Computed properties of Ni2MnCu (C2/c)

This crystal was derived from NiCu (Pmmn) by replacing 50% of the Cu by Mn in an ordered pattern.

Structure relaxed by r2SCAN in our DFT code. Relaxed separately: the hybrid HSE06 (our DFT code) and PBEsol (our DFT code).

Computing times, on virtual CPUs of a shared AMD EPYC server
Method | k-points | One run
r2SCAN (our DFT code) | 9×9×9 | 2 min on 4 CPUs
PBEsol (our DFT code) | 9×9×9 | 3.9 min on 2 CPUs
r2SCAN+rVV10 (our DFT code) | 9×9×9 | 2.6 min on 2 CPUs
MVS (VASP) | 9×9×9 | not given
HISS (our DFT code) | 7×7×7 | 3 min on 12 CPUs
HSE06 (our DFT code) | 7×7×7 | 2.7 min on 12 CPUs
PBEsol+DMFT (w2dynamics) | 8×8×8 | not given
One run is the wall time to compute the 8-atom cell from scratch, at fixed geometry with those k-points, plus any analysis of its bands, orbitals and charges, which differs between methods. DMFT's k-points and times are for primitive cells, which can have fewer atoms, and one run covers its bands and all the iterations of its loop.

r2SCAN tends to overstate a metal's moments. The formation energy's elemental references include antiferromagnetic fcc Mn. HSE06 tends to make a metal's bands too wide and its moments too large, so a GGA is often nearer to measurement. Bulk Ni2MnCu was computed with parallel spins. At its relaxed geometry under PBEsol, the lower of two antiparallel starts ends about 35 meV per magnetic atom lower, so the moment, gap and stability given are not the ground state's.

The crystal is monoclinic (C2/c). Its primitive cell in JSON:
{"lattice_angstrom": [[-2.5285, 3.6012, 0.0], [-2.5496, -3.616, 0.0], [2.539, 0.0074, 5.0592]], "species": ["Ni", "Ni", "Ni", "Ni", "Mn", "Mn", "Cu", "Cu"], "fractional": [[0.0595, 0.0595, 0.1191], [0.5652, 0.5652, 0.1304], [0.4405, 0.9405, 0.8809], [0.9348, 0.4348, 0.8696], [0.3217, 0.3217, 0.6434], [0.1783, 0.6783, 0.3566], [0.8161, 0.8161, 0.6322], [0.6839, 0.1839, 0.3678]]}

At 0 K, r2SCAN finds no imaginary vibration at the zone centre.

Formation energy (eV/atom): r2SCAN gives −0.047, HSE06 gives −0.054, PBEsol gives 0.056
Spin moment per atom (μB): r2SCAN gives 1.24, HSE06 gives 1.45, PBEsol gives 1.06
Volume per atom (Å³): r2SCAN gives 11.59, HSE06 gives 12.52, PBEsol gives 11.17
Bulk modulus (GPa): PBEsol gives 177

It has no band gap in r2SCAN. It has none in HISS or HSE06 either. Dynamical mean-field theory (PBEsol+DMFT in w2dynamics; U = 6 eV and J = 0.76 eV on Mn d; U = 8.5 eV and J = 0.93 eV on Ni d) describes the paramagnet at 600 K. Such results depend on U and J. The paramagnet is a bad metal, in which d electrons of Mn scatter too strongly to form quasiparticles, so it has no mass enhancement. It has unscreened d moments of up to 3.5 μB.